Crystal record: Mo3Pd2 (I4/mmm)

This crystal was derived from Nb3Pd2 (I4/mmm) by replacing Nb by Mo.

How was it computed?
The geometry is from r2SCAN (our DFT code, 500 eV cutoff) under symmetry constraints. Single-point runs followed with the hybrid HSE06 (our DFT code). Values from PBEsol (Quantum ESPRESSO) and PBEsol+SOC (our DFT code) follow a separate relaxation.

Computing times, on virtual CPUs of a shared AMD EPYC server
Method | k-points | One run
r2SCAN (our DFT code) | 14×14×14 | 94 s on 1 CPU
r2SCAN (VASP) | 14×14×14 | not given
PBEsol (Quantum ESPRESSO) | 14×14×14 | not given
PBEsol+SOC (our DFT code) | 14×14×14 | 62 s on 2 CPUs
rMS-RPBEl (VASP) | 14×14×14 | not given
SCAN (VASP) | 14×14×14 | not given
HSE06 (our DFT code) | 11×11×11 | 87 s on 12 CPUs
HSE03 (our DFT code) | 11×11×11 | 30 s on 12 CPUs
One run is the wall time to compute the 5-atom cell from scratch, at fixed geometry with those k-points, plus any analysis of its bands, orbitals and charges, which differs between methods.

HSE06 tends to make a metal's bands too wide and its moments too large, so a GGA is often nearer to measurement. The density of states is a broadened average over interpolated bands, and can be 20% or more from the value at the Fermi level itself.

What does the calculation predict?
Property | Method and value
Formation energy (eV/atom) | r2SCAN gives 0.067, PBEsol gives 0.019, PBEsol+SOC gives 0.019
Volume per atom (Å³) | r2SCAN gives 15.14, PBEsol gives 14.85, PBEsol+SOC gives 14.86
Density of states at E_F (states/eV per atom) | r2SCAN gives 0.84, HSE06 gives 0.70, PBEsol gives 0.92, PBEsol+SOC gives 0.92

It has no band gap in r2SCAN, and the states at the Fermi level are mainly Mo d and Pd d. It has none in HSE06 or HSE03 either.

What is known of its stability?
At 0 K, the machine-learned potential PET-OMAD-S finds it unstable, with imaginary vibration in a supercell of 80 atoms (down to 33i cm⁻¹). In r2SCAN it is unstable against its elements.

Where are the atoms?
The crystal is tetragonal (I4/mmm). Its primitive cell in fractional coordinates:
a, b, c = 2.683, 2.683, 10.681 Å; α, β, γ = 97.22°, 82.78°, 90°
Mo 0 0 0
Mo 0.1969 0.8031 0.6062
Mo 0.8031 0.1969 0.3938
Pd 0.4005 0.5995 0.199
Pd 0.5995 0.4005 0.801